Crystal record: KLiCdS2 (C2/m)

This crystal was modelled from CsLiCdO2 (P-1) by replacing Cs by K, then replacing O by S.

Our DFT code relaxed the cell in HSE06, with our DFT code's soft PAW datasets, plane waves to 420 eV, Gaussian smearing of 0.02 eV. A copy was also relaxed with r2SCAN (our DFT code), the hybrid r2SCAN50+SOC (our DFT code) and the machine-learned potential SevenNet-0.

Computing times, on virtual CPUs of a shared AMD EPYC server
Method | k-points | One run
HSE06 (our DFT code) | 6×6×3 | 60 s on 4 CPUs
r2SCAN (our DFT code) | 6×6×3 | 67 s on 1 CPU
r2SCAN+rVV10 (VASP) | 6×6×3 | not given
LMBJ (VASP) | 6×6×3 | not given
r2SCAN50+SOC (our DFT code) | 4×4×2 | 3.3 min on 8 CPUs
SevenNet-0 | n/a | under 1 s on 1 CPU
One run is the wall time to compute the 10-atom cell from scratch, at fixed geometry with those k-points, plus any analysis of its bands, orbitals and charges, which differs between methods. Semilocal runs correct the energies, forces and stresses of r2SCAN50+SOC (our DFT code) for a coarse k-mesh, and a single run's time leaves them out.

The formation energy's elemental references include the S8 molecule. r2SCAN50 is a global hybrid on r2SCAN. r2SCAN50 typically makes a semiconductor's gap 2.2 eV too wide.

Property | Method and value
Band gap (eV) | HSE06 gives 3.00, r2SCAN gives 2.47, r2SCAN50+SOC gives 5.49
Formation energy (eV/atom) | HSE06 gives −1.157, r2SCAN gives −1.233, SevenNet-0 gives −1.050
Volume per atom (Å³) | HSE06 gives 24.96, r2SCAN gives 24.83, r2SCAN50+SOC gives 24.46, SevenNet-0 gives 25.54
Bulk modulus (GPa) | SevenNet-0 gives 27
Harmonic-mean electron mass (m_e) | HSE06 gives 0.294, r2SCAN gives 0.298
Harmonic-mean hole mass (m_e) | HSE06 gives 0.81, r2SCAN gives 0.86
Shear modulus (GPa) | SevenNet-0 gives 11

In HSE06 the gap is direct. LMBJ in the program VASP disagrees on the harmonic-mean electron mass, giving 0.439 m_e.

At 0 K, PBEsol in our DFT code finds no imaginary vibration at the zone centre.

data_KLiCdS2
_symmetry_space_group_name_H-M 'C2/m'
_symmetry_Int_Tables_number 12
_cell_length_a 13.341
_cell_length_b 4.204
_cell_length_c 9.012
_cell_angle_alpha 90
_cell_angle_beta 99.03
_cell_angle_gamma 90
loop_
_atom_site_label
_atom_site_fract_x
_atom_site_fract_y
_atom_site_fract_z
Li1 0.3178 0 0.4431
S1 0.3696 0 0.1892
S2 0.1324 0 0.4268
Cd1 0.0537 0 0.6845
K1 0.6668 0 0.1638